Relaxed structures: SnV2S6

In SnV2S6, the spins of the V atoms were started parallel, alternating in sign from one plane of V to the next, or absent. Indices refer to the conventional cell of the ordered crystal (C2/m). The atoms, the lattice and the sizes of the moments relaxed in each state.

SnV2S6 (C2/m), spins ferromagnetic, relaxed in r2SCAN+D3(BJ) (VASP):
{"group": "C2/m", "cell": {"a": 11.788, "b": 3.39, "c": 9.891, "beta": 116.38}, "sites": [["S", "4i", 0.0158, 0, 0.2672], ["S", "4i", 0.1685, 0.5, 0.5853], ["S", "4i", 0.1746, 0.5, 0.1051], ["Sn", "2a", 0, 0, 0], ["V", "4i", 0.1762, 0.5, 0.3582]]}

SnV2S6 (C2/m), spins ferromagnetic, relaxed in rev-vdW-DF2 (VASP):
{"group": "C2/m", "cell": {"a": 11.81, "b": 3.315, "c": 9.897, "beta": 116.47}, "sites": [["S", "4i", 0.0179, 0, 0.2695], ["S", "4i", 0.1616, 0.5, 0.5802], ["S", "4i", 0.1834, 0.5, 0.1147], ["Sn", "2a", 0, 0, 0], ["V", "4i", 0.1833, 0.5, 0.3603]]}

SnV2S6 (C2/m), spins alternating (010) planes, relaxed in r2SCAN+D3(BJ) (VASP):
{"group": "C2/m", "cell": {"a": 11.827, "b": 3.372, "c": 9.952, "beta": 116.5}, "sites": [["S", "4i", 0.015, 0, 0.2652], ["S", "4i", 0.1676, 0.5, 0.5808], ["S", "4i", 0.1754, 0.5, 0.1063], ["Sn", "2a", 0, 0, 0], ["V", "4i", 0.1767, 0.5, 0.3528]]}

SnV2S6 (C2/m), spins alternating (010) planes, relaxed in rev-vdW-DF2 (VASP):
{"group": "C2/m", "cell": {"a": 11.813, "b": 3.306, "c": 9.904, "beta": 116.55}, "sites": [["S", "4i", 0.0184, 0, 0.2692], ["S", "4i", 0.1609, 0.5, 0.5797], ["S", "4i", 0.1841, 0.5, 0.1156], ["Sn", "2a", 0, 0, 0], ["V", "4i", 0.1846, 0.5, 0.3611]]}

SnV2S6 (C2/m), no spin, relaxed in r2SCAN+D3(BJ) (VASP):
{"group": "C2/m", "cell": {"a": 11.795, "b": 3.349, "c": 9.843, "beta": 116.57}, "sites": [["S", "4i", 0.0175, 0, 0.2688], ["S", "4i", 0.1658, 0.5, 0.5822], ["S", "4i", 0.1778, 0.5, 0.1094], ["Sn", "2a", 0, 0, 0], ["V", "4i", 0.1811, 0.5, 0.3589]]}

SnV2S6 (C2/m), no spin, relaxed in rev-vdW-DF2 (VASP):
{"group": "C2/m", "cell": {"a": 11.813, "b": 3.306, "c": 9.906, "beta": 116.57}, "sites": [["S", "4i", 0.0184, 0, 0.2692], ["S", "4i", 0.1608, 0.5, 0.5795], ["S", "4i", 0.1842, 0.5, 0.1156], ["Sn", "2a", 0, 0, 0], ["V", "4i", 0.1847, 0.5, 0.361]]}
